Ge2N2S (Cmc21)

Ge2N2S was modelled from Si2N2O (Cmc21) by replacing Si by Ge, then replacing O by S.

PBEsol: plane-wave DFT (VASP), gave the structure
HSE06@PBE: hybrid DFT (GPAW), at the PBEsol geometry
MACE-MPA-0: machine-learned potential, relaxed for itself
SCAN: meta-GGA DFT (VASP), relaxed for itself

Computing times, on virtual CPUs of a shared server
Method | k-points | One run
PBEsol (VASP) | 6×6×5 | not given
SCAN (VASP) | 6×6×5 | not given
HSE06@PBE (GPAW) | 3×3×3 | 2.4 min on 2 CPUs
MACE-MPA-0 | n/a | under 1 s on 1 CPU
One run is the wall time to compute the 10-atom cell from scratch, at fixed geometry with those k-points, plus any analysis of its bands, orbitals and charges, which differs between methods.

The HSE06@PBE k-mesh misses a band edge, which was reached by a step of 0.23 eV along the PBEsol bands. The formation energy's elemental references include the S8 molecule.

data_Ge2N2S
_symmetry_space_group_name_H-M 'Cmc21'
_symmetry_Int_Tables_number 36
_cell_length_a 10.644
_cell_length_b 5.781
_cell_length_c 5.116
_cell_angle_alpha 90
_cell_angle_beta 90
_cell_angle_gamma 90
loop_
_atom_site_label
_atom_site_fract_x
_atom_site_fract_y
_atom_site_fract_z
N1 0.2118 0.1311 0.1394
S1 0 0.7073 0.137
Ge1 0.3202 0.3469 0.2885

Ge has 3 N at 1.83 to 1.86 and 1 S at 2.22 Å.

Property | PBEsol | HSE06@PBE | MACE-MPA-0 | SCAN
Band gap (eV) | 2.41 | 3.69 | n/a | 2.74
Formation energy (eV/atom) | −0.210 | n/a | −0.094 | −0.175
Volume per atom (Å³) | 15.74 | n/a | 16.11 | 15.98
Mean static permittivity | 9.7 | n/a | n/a | n/a
Bulk modulus (GPa) | 71 | n/a | 40 | n/a
Harmonic-mean electron mass (m_e) | 0.322 | n/a | n/a | 0.328

In PBEsol the gap is indirect; the valence edge is mainly N p and S p; the conduction edge is mainly Ge s and N s.

At 0 K, PBEsol finds no imaginary vibration at the zone centre.